Relaxed structures: HfSi2CGe2

In HfSi2CGe2, every Hf atom was replaced by Zr, Ta or Pb. Each began in the structure of HfSi2CGe2, and the atoms and the lattice relaxed within its symmetry.

HfSi2CGe2 (P3m1), unstable to distortion according to a learned potential, relaxed in PBEsol (VASP):
{"group": "P3m1", "cell": {"a": 3.128, "c": 11.429}, "sites": [["C", "1a", 0, 0, 0.09], ["Ge", "1b", "1/3", "2/3", 0.8263], ["Ge", "1c", "2/3", "1/3", 0.4041], ["Hf", "1c", "2/3", "1/3", 0.6368], ["Si", "1a", 0, 0, 0.2561], ["Si", "1b", "1/3", "2/3", 0.0367]]}

TaSi2CGe2 (P3m1), unstable to distortion according to a learned potential, relaxed in PBEsol (VASP):
{"group": "P3m1", "cell": {"a": 3.081, "c": 11.232}, "sites": [["C", "1a", 0, 0, 0.0879], ["Ge", "1b", "1/3", "2/3", 0.8197], ["Ge", "1c", "2/3", "1/3", 0.4115], ["Si", "1a", 0, 0, 0.2572], ["Si", "1b", "1/3", "2/3", 0.033], ["Ta", "1c", "2/3", "1/3", 0.6408]]}

PbSi2CGe2 (P3m1), unstable to distortion according to a learned potential, relaxed in PBEsol (VASP):
{"group": "P3m1", "cell": {"a": 3.206, "c": 12.244}, "sites": [["C", "1a", 0, 0, 0.0976], ["Ge", "1b", "1/3", "2/3", 0.8471], ["Ge", "1c", "2/3", "1/3", 0.378], ["Pb", "1c", "2/3", "1/3", 0.6289], ["Si", "1a", 0, 0, 0.251], ["Si", "1b", "1/3", "2/3", 0.0475]]}

PbSi2CGe2 (P3m1), held on the lattice of HfSi2CGe2, relaxed in PBEsol (VASP):
{"group": "P3m1", "cell": {"a": 3.129, "c": 11.421}, "sites": [["C", "1a", 0, 0, 0.0949], ["Ge", "1b", "1/3", "2/3", 0.8409], ["Ge", "1c", "2/3", "1/3", 0.3863], ["Pb", "1c", "2/3", "1/3", 0.6274], ["Si", "1a", 0, 0, 0.2551], ["Si", "1b", "1/3", "2/3", 0.0454]]}
